Relaxed structures: Cr2WHfN4

Biaxial strain was applied to Cr2WHfN4 in the (0001) plane. Positive strain is tensile. The atoms and the rest of the lattice relaxed, so that the only stress is the imposed one.

Cr2WHfN4 (P3m1), relaxed in r2SCAN (VASP) (doubtful):
{"group": "P3m1", "cell": {"a": 2.837, "c": 21.914}, "sites": [["Cr", "1a", 0, 0, 0.1294], ["Cr", "1a", 0, 0, 0.3842], ["Cr", "1a", 0, 0, 0.497], ["Cr", "1a", 0, 0, 0.7429], ["Hf", "1a", 0, 0, 0.0019], ["Hf", "1a", 0, 0, 0.2568], ["N", "1b", "1/3", "2/3", 0.0738], ["N", "1b", "1/3", "2/3", 0.1851], ["N", "1b", "1/3", "2/3", 0.5595], ["N", "1b", "1/3", "2/3", 0.6832], ["N", "1c", "2/3", "1/3", 0.3284], ["N", "1c", "2/3", "1/3", 0.4427], ["N", "1c", "2/3", "1/3", 0.8028], ["N", "1c", "2/3", "1/3", 0.9266], ["W", "1a", 0, 0, 0.6209], ["W", "1a", 0, 0, 0.865]]}

Cr2WHfN4 (P3m1), -1% biaxial strain in the (0001) plane, relaxed in PBEsol (VASP) (doubtful):
{"group": "P3m1", "cell": {"a": 2.783, "c": 21.961}, "sites": [["Cr", "1a", 0, 0, 0.1291], ["Cr", "1a", 0, 0, 0.3843], ["Cr", "1a", 0, 0, 0.4974], ["Cr", "1a", 0, 0, 0.7431], ["Hf", "1a", 0, 0, 0.0013], ["Hf", "1a", 0, 0, 0.2569], ["N", "1b", "1/3", "2/3", 0.0742], ["N", "1b", "1/3", "2/3", 0.184], ["N", "1b", "1/3", "2/3", 0.559], ["N", "1b", "1/3", "2/3", 0.6838], ["N", "1c", "2/3", "1/3", 0.3298], ["N", "1c", "2/3", "1/3", 0.4429], ["N", "1c", "2/3", "1/3", 0.8019], ["N", "1c", "2/3", "1/3", 0.9265], ["W", "1a", 0, 0, 0.6209], ["W", "1a", 0, 0, 0.8648]]}

Cr2WHfN4 (P3m1), -1% biaxial strain in the (0001) plane, relaxed in r2SCAN (VASP) (doubtful):
{"group": "P3m1", "cell": {"a": 2.808, "c": 22.032}, "sites": [["Cr", "1a", 0, 0, 0.1293], ["Cr", "1a", 0, 0, 0.3841], ["Cr", "1a", 0, 0, 0.4972], ["Cr", "1a", 0, 0, 0.7429], ["Hf", "1a", 0, 0, 0.0017], ["Hf", "1a", 0, 0, 0.2569], ["N", "1b", "1/3", "2/3", 0.0741], ["N", "1b", "1/3", "2/3", 0.1846], ["N", "1b", "1/3", "2/3", 0.5594], ["N", "1b", "1/3", "2/3", 0.6832], ["N", "1c", "2/3", "1/3", 0.329], ["N", "1c", "2/3", "1/3", 0.4426], ["N", "1c", "2/3", "1/3", 0.8027], ["N", "1c", "2/3", "1/3", 0.9264], ["W", "1a", 0, 0, 0.6208], ["W", "1a", 0, 0, 0.865]]}

Cr2WHfN4 (P3m1), -2% biaxial strain in the (0001) plane, relaxed in PBEsol (VASP) (doubtful):
{"group": "P3m1", "cell": {"a": 2.755, "c": 22.082}, "sites": [["Cr", "1a", 0, 0, 0.1292], ["Cr", "1a", 0, 0, 0.3844], ["Cr", "1a", 0, 0, 0.4974], ["Cr", "1a", 0, 0, 0.743], ["Hf", "1a", 0, 0, 0.0012], ["Hf", "1a", 0, 0, 0.257], ["N", "1b", "1/3", "2/3", 0.0746], ["N", "1b", "1/3", "2/3", 0.1837], ["N", "1b", "1/3", "2/3", 0.5588], ["N", "1b", "1/3", "2/3", 0.6838], ["N", "1c", "2/3", "1/3", 0.3302], ["N", "1c", "2/3", "1/3", 0.4427], ["N", "1c", "2/3", "1/3", 0.8019], ["N", "1c", "2/3", "1/3", 0.9265], ["W", "1a", 0, 0, 0.6208], ["W", "1a", 0, 0, 0.8649]]}

Cr2WHfN4 (P3m1), -2% biaxial strain in the (0001) plane, relaxed in r2SCAN (VASP) (doubtful):
{"group": "P3m1", "cell": {"a": 2.78, "c": 22.156}, "sites": [["Cr", "1a", 0, 0, 0.1293], ["Cr", "1a", 0, 0, 0.3842], ["Cr", "1a", 0, 0, 0.4974], ["Cr", "1a", 0, 0, 0.743], ["Hf", "1a", 0, 0, 0.0015], ["Hf", "1a", 0, 0, 0.257], ["N", "1b", "1/3", "2/3", 0.0744], ["N", "1b", "1/3", "2/3", 0.1842], ["N", "1b", "1/3", "2/3", 0.5592], ["N", "1b", "1/3", "2/3", 0.6832], ["N", "1c", "2/3", "1/3", 0.3295], ["N", "1c", "2/3", "1/3", 0.4425], ["N", "1c", "2/3", "1/3", 0.8026], ["N", "1c", "2/3", "1/3", 0.9263], ["W", "1a", 0, 0, 0.6208], ["W", "1a", 0, 0, 0.865]]}

Cr2WHfN4 (P3m1), -3% biaxial strain in the (0001) plane, relaxed in PBEsol (VASP) (doubtful):
{"group": "P3m1", "cell": {"a": 2.727, "c": 22.202}, "sites": [["Cr", "1a", 0, 0, 0.1292], ["Cr", "1a", 0, 0, 0.3845], ["Cr", "1a", 0, 0, 0.4976], ["Cr", "1a", 0, 0, 0.743], ["Hf", "1a", 0, 0, 0.0011], ["Hf", "1a", 0, 0, 0.2571], ["N", "1b", "1/3", "2/3", 0.0748], ["N", "1b", "1/3", "2/3", 0.1834], ["N", "1b", "1/3", "2/3", 0.5585], ["N", "1b", "1/3", "2/3", 0.6839], ["N", "1c", "2/3", "1/3", 0.3306], ["N", "1c", "2/3", "1/3", 0.4425], ["N", "1c", "2/3", "1/3", 0.8018], ["N", "1c", "2/3", "1/3", 0.9265], ["W", "1a", 0, 0, 0.6208], ["W", "1a", 0, 0, 0.8649]]}

Cr2WHfN4 (P3m1), -3% biaxial strain in the (0001) plane, relaxed in r2SCAN (VASP) (doubtful):
{"group": "P3m1", "cell": {"a": 2.751, "c": 22.283}, "sites": [["Cr", "1a", 0, 0, 0.1293], ["Cr", "1a", 0, 0, 0.3844], ["Cr", "1a", 0, 0, 0.4975], ["Cr", "1a", 0, 0, 0.743], ["Hf", "1a", 0, 0, 0.0013], ["Hf", "1a", 0, 0, 0.2571], ["N", "1b", "1/3", "2/3", 0.0747], ["N", "1b", "1/3", "2/3", 0.1838], ["N", "1b", "1/3", "2/3", 0.559], ["N", "1b", "1/3", "2/3", 0.6832], ["N", "1c", "2/3", "1/3", 0.33], ["N", "1c", "2/3", "1/3", 0.4424], ["N", "1c", "2/3", "1/3", 0.8025], ["N", "1c", "2/3", "1/3", 0.9262], ["W", "1a", 0, 0, 0.6207], ["W", "1a", 0, 0, 0.865]]}

Cr2WHfN4 (P3m1), -3% biaxial strain in the (0001) plane, other dimensions held, relaxed in PBEsol (VASP) (doubtful):
{"group": "P3m1", "cell": {"a": 2.727, "c": 21.852}, "sites": [["Cr", "1a", 0, 0, 0.1293], ["Cr", "1a", 0, 0, 0.3843], ["Cr", "1a", 0, 0, 0.4975], ["Cr", "1a", 0, 0, 0.7431], ["Hf", "1a", 0, 0, 0.0013], ["Hf", "1a", 0, 0, 0.257], ["N", "1b", "1/3", "2/3", 0.0746], ["N", "1b", "1/3", "2/3", 0.1838], ["N", "1b", "1/3", "2/3", 0.558], ["N", "1b", "1/3", "2/3", 0.6841], ["N", "1c", "2/3", "1/3", 0.33], ["N", "1c", "2/3", "1/3", 0.4423], ["N", "1c", "2/3", "1/3", 0.8017], ["N", "1c", "2/3", "1/3", 0.9271], ["W", "1a", 0, 0, 0.6207], ["W", "1a", 0, 0, 0.8651]]}

Cr2WHfN4 (P3m1), -3% biaxial strain in the (0001) plane, other dimensions held, relaxed in r2SCAN (VASP) (doubtful):
{"group": "P3m1", "cell": {"a": 2.751, "c": 21.916}, "sites": [["Cr", "1a", 0, 0, 0.1294], ["Cr", "1a", 0, 0, 0.3841], ["Cr", "1a", 0, 0, 0.4974], ["Cr", "1a", 0, 0, 0.7431], ["Hf", "1a", 0, 0, 0.0016], ["Hf", "1a", 0, 0, 0.2569], ["N", "1b", "1/3", "2/3", 0.0744], ["N", "1b", "1/3", "2/3", 0.1843], ["N", "1b", "1/3", "2/3", 0.5585], ["N", "1b", "1/3", "2/3", 0.6835], ["N", "1c", "2/3", "1/3", 0.3293], ["N", "1c", "2/3", "1/3", 0.4421], ["N", "1c", "2/3", "1/3", 0.8023], ["N", "1c", "2/3", "1/3", 0.9271], ["W", "1a", 0, 0, 0.6207], ["W", "1a", 0, 0, 0.8653]]}
